Relaxed structures: SrCuGa2Al

Films of SrCuGa2Al with (100) faces were cut to different thicknesses. Each has the bulk's composition, and bare surfaces. The in-plane lattice was held at the bulk's, and all atoms relaxed.

SrCuGa2Al (I-4m2), relaxed in PBEsol:
{"group": "I-4m2", "cell": {"a": 4.207, "c": 10.871}, "sites": [["Al", "2d", 0, 0.5, 0.75], ["Cu", "2c", 0, 0.5, 0.25], ["Ga", "4e", 0, 0, 0.382], ["Sr", "2a", 0, 0, 0]]}

SrCuGa2Al (I-4m2), relaxed in r2SCAN+SOC:
{"group": "I-4m2", "cell": {"a": 4.247, "c": 10.926}, "sites": [["Al", "2d", 0, 0.5, 0.75], ["Cu", "2c", 0, 0.5, 0.25], ["Ga", "4e", 0, 0, 0.381], ["Sr", "2a", 0, 0, 0]]}

The (100) surface of SrCuGa2Al (I-4m2), 4.2 Å film, relaxed in r2SCAN:
10
Lattice="4.247 0 0 0 10.9255 0 0 0 15.1037" pbc="T T F"
Ga 2.124 9.83 6.318
Al 0 8.306 6.369
Sr 2.124 5.25 6.455
Ga 2.124 1.39 6.654
Cu 0 2.538 7.232
Cu 2.124 8.001 7.872
Ga 0 6.853 8.45
Sr 0 10.713 8.649
Al 2.124 2.843 8.734
Ga 0 4.367 8.786

The (100) surface of SrCuGa2Al (I-4m2), 4.2 Å film, relaxed in PBEsol:
10
Lattice="4.2071 0 0 0 10.8709 0 0 0 15.1037" pbc="T T F"
Ga 2.104 9.813 6.138
Al 0 8.234 6.289
Sr 2.104 5.158 6.556
Ga 2.104 1.422 6.661
Cu 0 2.55 7.356
Cu 2.104 7.986 7.747
Ga 0 6.857 8.443
Sr 0 10.593 8.548
Al 2.104 2.798 8.815
Ga 0 4.378 8.965

The (100) surface of SrCuGa2Al (I-4m2), 4.2 Å film, relaxed in r2SCAN+SOC:
10
Lattice="4.2466 0 0 0 10.9266 0 0 0 15.1037" pbc="T T F"
Ga 2.123 9.831 6.318
Al 0 8.307 6.369
Sr 2.123 5.25 6.455
Ga 2.123 1.39 6.654
Cu 0 2.538 7.233
Cu 2.123 8.001 7.871
Ga 0 6.854 8.449
Sr 0 10.713 8.649
Al 2.123 2.844 8.734
Ga 0 4.368 8.786

The (100) surface of SrCuGa2Al (I-4m2), 6.3 Å film, relaxed in r2SCAN:
15
Lattice="4.247 0 0 0 10.9255 0 0 0 17.2075" pbc="T T F"
Al 0 8.179 6.252
Sr 2.124 5.575 6.359
Ga 2.124 9.535 6.413
Ga 2.124 1.255 6.57
Cu 0 2.518 7.141
Al 2.124 2.912 8.604
Ga 0 4.48 8.604
Ga 0 6.996 8.604
Cu 2.124 8.196 8.604
Sr 0 10.697 8.604
Cu 0 2.518 10.066
Ga 2.124 1.255 10.637
Sr 2.124 5.575 10.849
Ga 2.124 9.535 10.795
Al 0 8.179 10.955

The (100) surface of SrCuGa2Al (I-4m2), 6.3 Å film, relaxed in PBEsol:
15
Lattice="4.2071 0 0 0 10.8709 0 0 0 17.2075" pbc="T T F"
Al 0 8.114 6.255
Sr 2.104 5.54 6.385
Ga 2.104 9.494 6.434
Ga 2.104 1.25 6.573
Cu 0 2.509 7.143
Al 2.104 2.903 8.604
Ga 0 4.47 8.604
Ga 0 6.966 8.604
Cu 2.104 8.17 8.604
Sr 0 10.645 8.604
Cu 0 2.509 10.064
Ga 2.104 1.25 10.635
Sr 2.104 5.54 10.822
Ga 2.104 9.494 10.774
Al 0 8.114 10.952

The (100) surface of SrCuGa2Al (I-4m2), 6.3 Å film, relaxed in r2SCAN+SOC:
15
Lattice="4.2466 0 0 0 10.9266 0 0 0 17.2075" pbc="T T F"
Al 0 8.18 6.253
Sr 2.123 5.577 6.359
Ga 2.123 9.537 6.413
Ga 2.123 1.255 6.57
Cu 0 2.518 7.141
Al 2.123 2.912 8.604
Ga 0 4.48 8.604
Ga 0 6.995 8.604
Cu 2.123 8.196 8.604
Sr 0 10.698 8.604
Cu 0 2.518 10.067
Ga 2.123 1.255 10.637
Sr 2.123 5.577 10.849
Ga 2.123 9.537 10.794
Al 0 8.18 10.954

The (100) surface of SrCuGa2Al (I-4m2), 8.4 Å film, relaxed in r2SCAN:
20
Lattice="4.247 0 0 0 10.9255 0 0 0 19.3112" pbc="T T F"
Ga 2.124 1.349 6.359
Sr 2.124 5.457 6.388
Al 0 8.197 6.357
Ga 2.124 9.57 6.47
Cu 0 2.573 6.856
Ga 0 6.83 8.502
Sr 0 10.891 8.535
Al 2.124 2.768 8.597
Ga 0 4.262 8.597
Cu 2.124 8.192 8.709
Cu 0 2.729 10.602
Al 0 8.231 10.714
Ga 2.124 9.725 10.714
Ga 2.124 1.367 10.81
Sr 2.124 5.428 10.776
Cu 2.124 8.036 12.455
Ga 0 4.108 12.841
Sr 0 10.92 12.923
Al 2.124 2.734 12.954
Ga 0 6.812 12.952

The (100) surface of SrCuGa2Al (I-4m2), 8.4 Å film, relaxed in PBEsol:
20
Lattice="4.2071 0 0 0 10.8709 0 0 0 19.3112" pbc="T T F"
Ga 2.104 1.37 6.344
Sr 2.104 5.39 6.434
Al 0 8.134 6.403
Ga 2.104 9.566 6.48
Cu 0 2.585 6.876
Ga 0 6.769 8.523
Sr 0 10.85 8.533
Al 2.104 2.741 8.613
Ga 0 4.234 8.652
Cu 2.104 8.152 8.651
Cu 0 2.716 10.66
Al 0 8.176 10.698
Ga 2.104 9.669 10.659
Ga 2.104 1.333 10.788
Sr 2.104 5.414 10.778
Cu 2.104 8.021 12.435
Ga 0 4.131 12.831
Al 2.104 2.698 12.908
Sr 0 10.825 12.878
Ga 0 6.806 12.967

The (100) surface of SrCuGa2Al (I-4m2), 8.4 Å film, relaxed in r2SCAN+SOC:
20
Lattice="4.2466 0 0 0 10.9266 0 0 0 19.3112" pbc="T T F"
Ga 2.123 1.349 6.361
Sr 2.123 5.458 6.389
Al 0 8.198 6.358
Ga 2.123 9.571 6.471
Cu 0 2.573 6.857
Ga 0 6.83 8.501
Sr 0 10.892 8.535
Al 2.123 2.768 8.597
Ga 0 4.263 8.597
Cu 2.123 8.193 8.709
Cu 0 2.73 10.602
Al 0 8.232 10.714
Ga 2.123 9.726 10.715
Ga 2.123 1.367 10.81
Sr 2.123 5.429 10.776
Cu 2.123 8.037 12.454
Ga 0 4.108 12.84
Sr 0 10.921 12.922
Al 2.123 2.735 12.953
Ga 0 6.812 12.951

The (100) surface of SrCuGa2Al (I-4m2), 10.5 Å film, relaxed in r2SCAN:
25
Lattice="4.247 0 0 0 10.9255 0 0 0 21.4149" pbc="T T F"
Ga 2.124 1.331 6.307
Sr 2.124 5.442 6.357
Al 0 8.208 6.387
Ga 2.124 9.568 6.472
Cu 0 2.557 6.811
Al 2.124 2.759 8.541
Ga 0 6.813 8.504
Ga 0 4.233 8.576
Sr 0 10.902 8.557
Cu 2.124 8.188 8.67
Ga 2.124 1.348 10.707
Cu 0 2.797 10.707
Sr 2.124 5.472 10.707
Al 0 8.216 10.707
Ga 2.124 9.66 10.707
Cu 2.124 8.188 12.745
Ga 0 4.233 12.839
Al 2.124 2.759 12.874
Ga 0 6.813 12.911
Sr 0 10.902 12.858
Cu 0 2.557 14.604
Ga 2.124 9.568 14.943
Al 0 8.208 15.028
Ga 2.124 1.331 15.108
Sr 2.124 5.442 15.057

The (100) surface of SrCuGa2Al (I-4m2), 10.5 Å film, relaxed in PBEsol:
25
Lattice="4.2071 0 0 0 10.8709 0 0 0 21.4149" pbc="T T F"
Ga 2.104 1.329 6.324
Sr 2.104 5.395 6.403
Al 0 8.147 6.413
Ga 2.104 9.546 6.499
Cu 0 2.559 6.847
Ga 0 6.772 8.527
Al 2.104 2.738 8.567
Ga 0 4.224 8.614
Sr 0 10.846 8.574
Cu 2.104 8.152 8.668
Ga 2.104 1.323 10.707
Cu 0 2.779 10.707
Sr 2.104 5.455 10.707
Al 0 8.17 10.707
Ga 2.104 9.614 10.707
Cu 2.104 8.152 12.747
Al 2.104 2.738 12.848
Ga 0 4.224 12.801
Sr 0 10.846 12.84
Ga 0 6.772 12.888
Cu 0 2.559 14.568
Ga 2.104 9.546 14.916
Sr 2.104 5.395 15.012
Al 0 8.147 15.002
Ga 2.104 1.329 15.09

The (100) surface of SrCuGa2Al (I-4m2), 10.5 Å film, relaxed in r2SCAN+SOC:
25
Lattice="4.2466 0 0 0 10.9266 0 0 0 21.4149" pbc="T T F"
Ga 2.123 1.331 6.308
Sr 2.123 5.442 6.358
Al 0 8.21 6.389
Ga 2.123 9.569 6.472
Cu 0 2.558 6.811
Al 2.123 2.759 8.542
Ga 0 6.813 8.505
Ga 0 4.233 8.576
Sr 0 10.904 8.557
Cu 2.123 8.188 8.67
Ga 2.123 1.347 10.707
Cu 0 2.797 10.707
Sr 2.123 5.473 10.707
Al 0 8.216 10.707
Ga 2.123 9.661 10.707
Cu 2.123 8.188 12.745
Ga 0 4.233 12.839
Al 2.123 2.759 12.873
Ga 0 6.813 12.91
Sr 0 10.904 12.858
Cu 0 2.558 14.604
Ga 2.123 9.569 14.942
Al 0 8.21 15.025
Ga 2.123 1.331 15.107
Sr 2.123 5.442 15.057
